Monoclinic CaNi2B2 from first principles

CaNi2B2 was built from YNi2B2 (C2/c) by replacing Y by Ca.

We optimised the atoms and lattice with plane-wave r2SCAN, keeping the symmetry. For comparison we relaxed it with PBEsol.

Computing times, on virtual CPUs of a shared AMD EPYC server
Method | k-points | One run
r2SCAN | 7×7×6 | 75 s on 1 CPU
PBEsol | 7×7×6 | 43 s on 1 CPU
r2SCAN+rVV10 | 7×7×6 | 51 s on 1 CPU
HSE06 | 7×7×6 | 54 s on 6 CPUs
One run is the wall time to compute the 10-atom cell from scratch, at fixed geometry with those k-points, plus any analysis of its bands, orbitals and charges, which differs between methods.

The properties listed below are for a state with no moment on Ni. The resistivity is only the part that phonons cause in a perfect, ordered crystal, by the Boltzmann equation with harmonic phonons and no thermal expansion. In tests, half of 74 compounds measured 1.1 to 2 times r2SCAN's value, or 1.2 to 2.1 times PBEsol's, in part from their defects. A quarter measured more, carbides often several times as much, and a few about a third less than was computed. The mean over directions is the inverse of the mean conductivity, and is near a polycrystal's value.

The crystal is monoclinic (C2/c). Its primitive cell in POSCAR format:
CaNi2B2
1.0
4.2097 -2.657 0.0051
4.2097 2.657 0.0051
-4.1041 0 5.4107
B Ni Ca
4 4 2
Direct
0.8429 0.5035 0.5271
0.1571 0.4965 0.4729
0.4965 0.1571 0.9729
0.5035 0.8429 0.0271
0.7162 0.5314 0.2024
0.2838 0.4686 0.7976
0.4686 0.2838 0.2976
0.5314 0.7162 0.7024
0.8769 0.1231 0.75
0.1231 0.8769 0.25

At 0 K, r2SCAN finds no imaginary vibration in a supercell of 80 atoms.

Property | Method and value
Formation energy (eV/atom) | r2SCAN gives −0.413, PBEsol gives −0.404
Volume per atom (Å³) | r2SCAN gives 12.12, PBEsol gives 11.92
Resistivity from phonons at 300 K (mean over directions), in μΩ cm | r2SCAN gives 30.1, PBEsol gives 27.6
Bulk modulus (GPa) | PBEsol gives 144

It has no band gap in r2SCAN, and the states at the Fermi level are mainly Ni d and B p. It has none in HSE06 either.